Relaxed structures: GeTe

The amount of Se in a sheet of GeTe was varied, by putting it in place of one Te atom in cells of 32, 18 and 8 atoms. In each cell the atoms and the in-plane lattice relaxed.

A sheet of GeTe, relaxed in HSE06 (our DFT code):
2
Lattice="3.9099 0 0 -1.955 3.3861 0 0 0 14.5647" pbc="T T F"
Ge 0 0 6.513
Te 1.955 1.129 8.052

A sheet of GeTe, relaxed in PBEsol (our DFT code):
2
Lattice="3.8648 0 0 -1.9324 3.347 0 0 0 14.5647" pbc="T T F"
Ge 0 0 6.502
Te 1.932 1.116 8.062

A sheet of GeTe, relaxed in LDA (GPAW):
2
Lattice="3.8101 0 0 -1.9051 3.2997 0 0 0 14.5647" pbc="T T F"
Ge 0 0 6.503
Te 1.905 1.1 8.061

A sheet of GeTe, relaxed in r2SCAN+D3(BJ)-ATM (our DFT code):
2
Lattice="3.9042 0 0 -1.9521 3.3811 0 0 0 14.5647" pbc="T T F"
Ge 0 0 6.51
Te 1.952 1.127 8.054

A sheet of GeTe, relaxed in HISS+SOC (our DFT code):
2
Lattice="3.9029 0 0 -1.9515 3.38 0 0 0 14.5647" pbc="T T F"
Ge 0 0 6.523
Te 1.951 1.127 8.042

Se substituting for Te in a sheet of GeTe, 6.25% Se, relaxed in HSE06 (our DFT code):
32
Lattice="15.5769 0 0 -7.7884 13.49 0 0 0 14.5647" pbc="T T F"
Ge 0.105 0.061 6.519
Ge 3.789 0.061 6.519
Ge 1.947 3.251 6.519
Ge 5.848 3.376 6.502
Ge 9.736 3.38 6.517
Ge 13.623 3.376 6.502
Ge 0.016 6.738 6.52
Ge 3.878 6.738 6.52
Ge 7.795 6.741 6.517
Ge 11.676 6.741 6.517
Ge -1.945 10.135 6.52
Ge 1.947 10.117 6.54
Ge 5.839 10.135 6.52
Ge 9.736 10.11 6.502
Ge -0.014 13.479 6.52
Ge 3.908 13.479 6.52
Se 1.947 1.124 7.935
Te 5.801 1.129 8.04
Te 13.67 1.129 8.04
Te 0.016 4.46 8.04
Te 3.879 4.46 8.04
Te -3.918 11.274 8.04
Te 7.813 11.274 8.04
Te 9.736 1.127 8.052
Te 7.786 4.495 8.063
Te 11.685 4.495 8.063
Te -1.949 7.868 8.052
Te 1.947 7.864 8.08
Te 5.843 7.868 8.052
Te 9.736 7.872 8.063
Te -0.005 11.244 8.08
Te 3.899 11.244 8.08

Se substituting for Te in a sheet of GeTe, 6.25% Se, relaxed in PBEsol (our DFT code):
32
Lattice="15.4022 0 0 -7.7011 13.3387 0 0 0 14.5647" pbc="T T F"
Ge 0.128 0.074 6.522
Ge 3.723 0.074 6.522
Ge 1.925 3.187 6.522
Ge 5.788 3.342 6.485
Ge 9.626 3.349 6.503
Ge 13.465 3.342 6.485
Ge 0.024 6.668 6.506
Ge 3.826 6.668 6.506
Ge 7.714 6.662 6.503
Ge 11.539 6.662 6.503
Ge -1.914 10.025 6.506
Ge 1.925 10.004 6.54
Ge 5.765 10.025 6.506
Ge 9.626 9.99 6.485
Ge -0.013 13.318 6.506
Ge 3.863 13.318 6.506
Se 1.925 1.112 7.997
Te 5.738 1.117 8.042
Te 13.515 1.117 8.042
Te 0.014 4.411 8.042
Te 3.836 4.411 8.042
Te -3.874 11.146 8.042
Te 7.725 11.146 8.042
Te 9.626 1.115 8.052
Te 7.698 4.445 8.075
Te 11.554 4.445 8.075
Te -1.928 7.779 8.052
Te 1.925 7.776 8.099
Te 5.779 7.779 8.052
Te 9.626 7.784 8.075
Te -0.005 11.118 8.099
Te 3.855 11.118 8.099

Se substituting for Te in a sheet of GeTe, 6.25% Se, relaxed in r2SCAN (our DFT code):
32
Lattice="15.6153 0 0 -7.8077 13.5233 0 0 0 14.5647" pbc="T T F"
Ge 0.097 0.056 6.513
Ge 3.807 0.056 6.513
Ge 1.952 3.269 6.513
Ge 5.86 3.383 6.505
Ge 9.76 3.389 6.514
Ge 13.659 3.383 6.505
Ge 0.018 6.752 6.521
Ge 3.886 6.752 6.521
Ge 7.815 6.757 6.514
Ge 11.704 6.757 6.514
Ge 1.952 10.142 6.541
Ge 9.76 10.137 6.505
Ge -1.951 10.163 6.521
Ge 5.855 10.163 6.521
Ge -0.018 13.512 6.521
Ge 3.921 13.512 6.521
Se 1.952 1.127 7.916
Te 5.814 1.132 8.046
Te 9.76 1.13 8.049
Te 13.705 1.132 8.046
Te 0.017 4.469 8.046
Te 3.887 4.469 8.046
Te -1.954 7.887 8.049
Te 5.858 7.887 8.049
Te -3.929 11.303 8.046
Te 7.833 11.303 8.046
Te 7.805 4.507 8.062
Te 11.714 4.507 8.062
Te 1.952 7.883 8.082
Te 9.76 7.891 8.062
Te -0.004 11.272 8.082
Te 3.908 11.272 8.082

Se substituting for Te in a sheet of GeTe, 6.25% Se, relaxed in r2SCAN+D3(BJ)-ATM (our DFT code):
32
Lattice="15.5526 0 0 -7.7763 13.4689 0 0 0 14.5647" pbc="T T F"
Ge 0.097 0.056 6.509
Ge 3.791 0.056 6.509
Ge 1.944 3.255 6.509
Ge 5.838 3.371 6.501
Ge 9.72 3.374 6.515
Ge 13.603 3.371 6.501
Ge 0.015 6.726 6.519
Ge 3.873 6.726 6.519
Ge 7.782 6.731 6.515
Ge 11.659 6.731 6.515
Ge -1.943 10.119 6.519
Ge 1.944 10.102 6.536
Ge 5.832 10.119 6.519
Ge 9.72 10.095 6.501
Ge -0.015 13.46 6.519
Ge 3.903 13.46 6.519
Se 1.944 1.122 7.919
Te 5.79 1.127 8.046
Te 13.65 1.127 8.046
Te 0.017 4.451 8.046
Te 3.871 4.451 8.046
Te -3.913 11.258 8.046
Te 7.801 11.258 8.046
Te 9.72 1.125 8.057
Te 7.774 4.488 8.066
Te 11.667 4.488 8.066
Te -1.946 7.856 8.057
Te 1.944 7.852 8.082
Te 5.834 7.856 8.057
Te 9.72 7.86 8.066
Te -0.004 11.227 8.082
Te 3.892 11.227 8.082

Se substituting for Te in a sheet of GeTe, 6.25% Se, relaxed in HISS+SOC (our DFT code) (doubtful: differences from other cells or methods may come from unequal k-meshes, smearings or other settings):
32
Lattice="15.5174 0 0 -7.7587 13.4385 0 0 0 14.5647" pbc="T T F"
Ge 0.102 0.059 6.528
Ge 3.777 0.059 6.528
Ge 1.94 3.241 6.528
Ge 5.825 3.363 6.514
Ge 9.698 3.37 6.523
Ge 13.572 3.363 6.514
Ge 0.018 6.709 6.528
Ge 3.861 6.709 6.528
Ge 7.767 6.714 6.523
Ge 11.63 6.714 6.523
Ge -1.939 10.1 6.528
Ge 1.94 10.079 6.547
Ge 5.818 10.1 6.528
Ge 9.698 10.073 6.514
Ge -0.018 13.428 6.528
Ge 3.897 13.428 6.528
Se 1.94 1.12 7.922
Te 5.779 1.125 8.036
Te 9.698 1.122 8.038
Te 13.618 1.125 8.036
Te 0.016 4.442 8.036
Te 3.864 4.442 8.036
Te -1.942 7.838 8.038
Te 5.821 7.838 8.038
Te -3.904 11.231 8.036
Te 7.783 11.231 8.036
Te 7.757 4.478 8.055
Te 11.64 4.478 8.055
Te 1.94 7.834 8.07
Te 9.698 7.841 8.055
Te -0.004 11.201 8.07
Te 3.883 11.201 8.07

Se substituting for Te in a sheet of GeTe, 11.1% Se, relaxed in HSE06 (our DFT code):
18
Lattice="11.6402 0 0 -5.8201 10.0807 0 0 0 14.5647" pbc="T T F"
Ge 0.096 0.056 6.525
Ge 3.784 0.056 6.525
Ge 1.94 3.249 6.525
Ge 5.833 3.368 6.508
Ge 9.687 3.368 6.508
Ge 0.017 6.73 6.526
Ge 3.863 6.73 6.526
Ge 7.76 6.706 6.508
Ge 1.94 10.061 6.526
Se 1.94 1.12 7.94
Te 5.793 1.126 8.048
Te 9.727 1.126 8.048
Te 0.009 4.454 8.048
Te 3.871 4.454 8.048
Te -1.958 7.861 8.048
Te 5.838 7.861 8.048
Te 7.76 4.48 8.076
Te 1.94 7.841 8.099

Se substituting for Te in a sheet of GeTe, 11.1% Se, relaxed in PBEsol (our DFT code):
18
Lattice="11.5078 0 0 -5.7539 9.9661 0 0 0 14.5647" pbc="T T F"
Ge 0.121 0.07 6.526
Ge 3.715 0.07 6.526
Ge 1.918 3.182 6.526
Ge 5.777 3.335 6.488
Ge 9.567 3.335 6.488
Ge 7.672 6.617 6.488
Ge 0.036 6.665 6.514
Ge 3.8 6.665 6.514
Ge 1.918 9.925 6.514
Se 1.918 1.107 8.003
Te 5.729 1.114 8.045
Te 9.614 1.114 8.045
Te 0.006 4.405 8.045
Te 3.83 4.405 8.045
Te -1.936 7.769 8.045
Te 5.772 7.769 8.045
Te 7.672 4.429 8.091
Te 1.918 7.751 8.135

Se substituting for Te in a sheet of GeTe, 11.1% Se, relaxed in r2SCAN (our DFT code):
18
Lattice="11.6713 0 0 -5.8356 10.1076 0 0 0 14.5647" pbc="T T F"
Ge 0.09 0.052 6.519
Ge 3.8 0.052 6.519
Ge 1.945 3.265 6.519
Ge 5.848 3.376 6.51
Ge 9.714 3.376 6.51
Ge 0.016 6.748 6.53
Ge 3.875 6.748 6.53
Ge 7.781 6.725 6.51
Ge 1.945 10.089 6.53
Se 1.945 1.123 7.922
Te 5.806 1.129 8.051
Te 9.756 1.129 8.051
Te 0.01 4.464 8.051
Te 3.88 4.464 8.051
Te 7.781 4.492 8.077
Te -1.965 7.884 8.051
Te 1.945 7.861 8.101
Te 5.855 7.884 8.051

Se substituting for Te in a sheet of GeTe, 11.1% Se, relaxed in r2SCAN+D3(BJ)-ATM (our DFT code):
18
Lattice="11.6224 0 0 -5.8112 10.0653 0 0 0 14.5647" pbc="T T F"
Ge 0.088 0.051 6.515
Ge 3.786 0.051 6.515
Ge 1.937 3.253 6.515
Ge 5.824 3.362 6.508
Ge 9.673 3.362 6.508
Ge 0.017 6.72 6.528
Ge 3.858 6.72 6.528
Ge 7.748 6.696 6.508
Ge 1.937 10.046 6.528
Se 1.937 1.118 7.922
Te 5.782 1.124 8.054
Te 9.715 1.124 8.054
Te 0.01 4.445 8.054
Te 3.864 4.445 8.054
Te 7.748 4.473 8.081
Te 1.937 7.829 8.105
Te -1.956 7.851 8.054
Te 5.831 7.851 8.054

Se substituting for Te in a sheet of GeTe, 11.1% Se, relaxed in HISS+SOC (our DFT code):
18
Lattice="11.6153 0 0 -5.8076 10.0591 0 0 0 14.5647" pbc="T T F"
Ge 0.093 0.054 6.532
Ge 3.779 0.054 6.532
Ge 1.936 3.246 6.532
Ge 5.819 3.36 6.518
Ge 9.668 3.36 6.518
Ge 0.016 6.716 6.538
Ge 3.855 6.716 6.538
Ge 7.744 6.692 6.518
Ge 1.936 10.04 6.538
Se 1.936 1.118 7.92
Te 5.779 1.123 8.04
Te 9.708 1.123 8.04
Te 0.009 4.443 8.04
Te 3.863 4.443 8.04
Te -1.955 7.845 8.04
Te 5.827 7.845 8.04
Te 7.744 4.471 8.066
Te 1.936 7.824 8.09

Se substituting for Te in a sheet of GeTe, 25% Se, relaxed in HSE06 (our DFT code):
8
Lattice="7.6862 0 0 -3.8431 6.6565 0 0 0 14.5647" pbc="T T F"
Ge 0.074 0.043 6.537
Ge 3.769 0.043 6.537
Ge 1.922 3.243 6.537
Ge -1.922 3.328 6.502
Se 1.922 1.109 7.948
Te 5.765 1.116 8.066
Te -0.006 4.434 8.066
Te 3.849 4.434 8.066

Se substituting for Te in a sheet of GeTe, 25% Se, relaxed in PBEsol (our DFT code):
8
Lattice="7.6014 0 0 -3.8007 6.583 0 0 0 14.5647" pbc="T T F"
Ge 0.093 0.053 6.531
Ge 3.708 0.053 6.531
Ge 1.9 3.185 6.531
Ge -1.9 3.291 6.477
Se 1.9 1.097 7.995
Te 5.701 1.105 8.065
Te -0.006 4.385 8.065
Te 3.807 4.385 8.065

Se substituting for Te in a sheet of GeTe, 25% Se, relaxed in r2SCAN (our DFT code):
8
Lattice="7.7053 0 0 -3.8526 6.673 0 0 0 14.5647" pbc="T T F"
Ge 0.067 0.039 6.534
Ge 3.785 0.039 6.534
Ge -1.926 3.336 6.507
Ge 1.926 3.259 6.534
Se 1.926 1.112 7.936
Te 5.779 1.119 8.071
Te -0.006 4.445 8.071
Te 3.859 4.445 8.071

Se substituting for Te in a sheet of GeTe, 25% Se, relaxed in LDA (GPAW):
8
Lattice="7.4966 0 0 -3.7483 6.4922 0 0 0 14.5647" pbc="T T F"
Ge 0.086 0.05 6.531
Ge 3.662 0.05 6.531
Ge 1.874 3.146 6.531
Ge -1.874 3.246 6.48
Se 1.874 1.082 7.989
Te 5.622 1.089 8.066
Te -0.006 4.324 8.066
Te 3.755 4.324 8.066

Se substituting for Te in a sheet of GeTe, 25% Se, relaxed in r2SCAN+D3(BJ)-ATM (our DFT code):
8
Lattice="7.673 0 0 -3.8365 6.645 0 0 0 14.5647" pbc="T T F"
Ge 0.065 0.038 6.532
Ge 3.771 0.038 6.532
Ge 1.918 3.247 6.532
Ge -1.918 3.323 6.506
Se 1.918 1.108 7.935
Te 5.755 1.114 8.075
Te -0.006 4.427 8.075
Te 3.842 4.427 8.075

Se substituting for Te in a sheet of GeTe, 25% Se, relaxed in HISS+SOC (our DFT code) (doubtful: differences from other cells or methods may come from unequal k-meshes, smearings or other settings):
8
Lattice="7.6583 0 0 -3.8291 6.6322 0 0 0 14.5647" pbc="T T F"
Ge 0.071 0.041 6.545
Ge 3.758 0.041 6.545
Ge 1.915 3.234 6.545
Ge -1.915 3.316 6.513
Se 1.915 1.105 7.933
Te 5.744 1.112 8.06
Te -0.006 4.418 8.06
Te 3.835 4.418 8.06
